InGaNBi (Pmn21)

This crystal was modelled from InGaNSb (Pmn21; itself made from GaN by substitution) by replacing Sb by Bi.

Method
Structure relaxed by r2SCAN in a DFT program. Relaxed separately: the hybrid HSE06, PBEsol and the machine-learned potential PET-OMat-S.

Computing times, on virtual CPUs of a shared AMD EPYC server
Method | k-points | One run
r2SCAN | 10×6×6 | 2.6 min on 1 CPU
PBEsol | 10×6×6 | 90 s on 1 CPU
r2SCAN+SOC | 10×6×6 | 3.7 min on 2 CPUs
HSE06 | 10×6×6 | 78 s on 8 CPUs
HISS | 10×6×6 | 78 s on 8 CPUs
PET-OMat-S | n/a | under 1 s on 1 CPU
One run is the wall time to compute the 8-atom cell from scratch, at fixed geometry with those k-points, plus any analysis of its bands, orbitals and charges, which differs between methods.

HSE06 tends to make a metal's bands too wide and its moments too large, so a GGA is often nearer to measurement. The density of states is a broadened average over interpolated bands, and can be 20% or more from the value at the Fermi level itself.

Structure
{"space_group": "Pmn21 (No. 31)", "abc_angstrom": [3.858, 7.105, 6.496], "angles": [90, 90, 90], "sites": [["N", "2a", 0, 0.4323, 0.8958], ["Ga", "2a", 0, 0.1655, 0.9494], ["In", "2a", 0, 0.4634, 0.5505], ["Bi", "2a", 0, 0.0893, 0.3543]]}

Stability
At 0 K, r2SCAN finds no imaginary vibration at the zone centre, though PBEsol finds almost no stiffness against one strain. In r2SCAN it is unstable against its elements.

Properties
Property | r2SCAN | HSE06 | PBEsol | PET-OMat-S
Formation energy (eV/atom) | 0.131 | 0.215 | 0.172 | 0.176
Volume per atom (Å³) | 22.26 | 22.10 | 21.84 | 23.09
Bulk modulus (GPa) | n/a | n/a | n/a | 57
Density of states at E_F (states/eV per atom) | 0.19 | 0.16 | 0.31 | n/a
Highest phonon at Γ (cm⁻¹) | 537 | n/a | 513 | 509

It has no band gap in r2SCAN. It has none in HSE06 or HISS either.